RuCu3Al (I4mm)

This crystal was modelled from CoCu3Al (I4mm; itself made from Cu by substitution) by replacing Co by Ru.

Method
PBEsol: plane-wave DFT (our DFT code), gave the structure
SevenNet-l3i5: machine-learned potential, relaxed for itself

Computing times, on virtual CPUs of a shared AMD EPYC server
Method | k-points | One run
PBEsol (our DFT code) | 12×12×12 | 38 s on 1 CPU
SCAN+rVV10 (VASP) | 12×12×12 | not given
SevenNet-l3i5 | n/a | under 1 s on 1 CPU
One run is the wall time to compute the 5-atom cell from scratch, at fixed geometry with those k-points, plus any analysis of its bands, orbitals and charges, which differs between methods.

A machine-learned potential finds that this structure, once disturbed, distorts and gains at least 48 meV per atom. The density of states is a broadened average over interpolated bands, and can be 20% or more from the value at the Fermi level itself.

Structure
Tetragonal, I4mm (No. 107), with a = 2.928 Å, c = 14.283 Å
Al 2a (0, 0, 0.8003)
Ru 2a (0, 0, 0.0010)
Cu 2a (0, 0, 0.3946), 2a (0, 0, 0.1987), 2a (0, 0, 0.6055)

Properties
Property | Method and value
Formation energy (eV/atom) | PBEsol gives 0.052, SevenNet-l3i5 gives 0.094
Volume per atom (Å³) | PBEsol gives 12.25, SevenNet-l3i5 gives 12.94
Density of states at E_F (states/eV per atom) | PBEsol gives 0.72
Highest phonon at Γ (cm⁻¹) | PBEsol gives 303, SevenNet-l3i5 gives 296

It has no band gap in PBEsol, and the states at the Fermi level are mainly Ru d. r2SCAN in the program VASP has no result, as it relaxes the parent to another structure. r2SCAN in our DFT code has no result, as it relaxes the parent to another structure.

Stability
At 0 K, PBEsol finds it unstable against strain. In PBEsol it is unstable against its elements.